Relaxed structures: RuPdGa2

The outermost plane of Ga on both faces of a (110) film of RuPdGa2 was replaced by Al, In or Sn. The film has 16 atoms in its cell. They relaxed, at the in-plane lattice that an earlier step gave it.

A (110) film of RuPdGa2, about 9 Å thick, relaxed in PBEsol:
16
Lattice="5.9342 0 0 0 4.3105 0 0 0 19.4658" pbc="T T F"
Ga 1.406 0 6.409
Ga 4.528 0 6.409
Ru 0 2.155 6.57
Pd 2.967 2.155 6.621
Ga 1.405 2.155 8.636
Ga 4.529 2.155 8.636
Ru 0 0 8.714
Pd 2.967 0 8.719
Pd 2.967 2.155 10.747
Ga 1.405 0 10.83
Ga 4.529 0 10.83
Ru 0 2.155 10.752
Pd 2.967 0 12.844
Ru 0 0 12.896
Ga 1.406 2.155 13.057
Ga 4.528 2.155 13.057

A (110) film of RuPdGa2, about 9 Å thick, with Al for the outermost Ga, relaxed in PBEsol:
16
Lattice="5.9342 0 0 0 4.3105 0 0 0 19.6481" pbc="T T F"
Al 1.402 0 6.58
Al 4.532 0 6.58
Ru 0 2.155 6.65
Pd 2.967 2.155 6.695
Ga 1.404 2.155 8.706
Ga 4.53 2.155 8.706
Ru 0 0 8.807
Pd 2.967 0 8.811
Ru 0 2.155 10.841
Pd 2.967 2.155 10.837
Ga 1.404 0 10.942
Ga 4.53 0 10.942
Ru 0 0 12.998
Pd 2.967 0 12.953
Al 1.402 2.155 13.069
Al 4.532 2.155 13.069

A (110) film of RuPdGa2, about 9 Å thick, with In for the outermost Ga, relaxed in PBEsol:
16
Lattice="5.9342 0 0 0 4.3105 0 0 0 19.6481" pbc="T T F"
In 1.472 0 6.147
In 4.462 0 6.147
Ru 0 2.155 6.698
Pd 2.967 2.155 6.767
Ru 0 0 8.77
Pd 2.967 0 8.809
Ga 1.394 2.155 8.767
Ga 4.54 2.155 8.767
Pd 2.967 2.155 10.84
Ga 1.394 0 10.881
Ga 4.54 0 10.881
Ru 0 2.155 10.878
Ru 0 0 12.95
Pd 2.967 0 12.881
In 1.472 2.155 13.501
In 4.462 2.155 13.501

A (110) film of RuPdGa2, about 9 Å thick, with Sn for the outermost Ga, relaxed in PBEsol:
16
Lattice="5.9342 0 0 0 4.3105 0 0 0 19.6481" pbc="T T F"
Sn 1.453 0 6.203
Sn 4.481 0 6.203
Ru 0 2.155 6.658
Pd 2.967 2.155 6.703
Ru 0 0 8.754
Pd 2.967 0 8.791
Ga 1.392 2.155 8.763
Ga 4.542 2.155 8.763
Ga 1.392 0 10.885
Ga 4.542 0 10.885
Ru 0 2.155 10.894
Pd 2.967 2.155 10.857
Pd 2.967 0 12.945
Ru 0 0 12.99
Sn 1.453 2.155 13.445
Sn 4.481 2.155 13.445
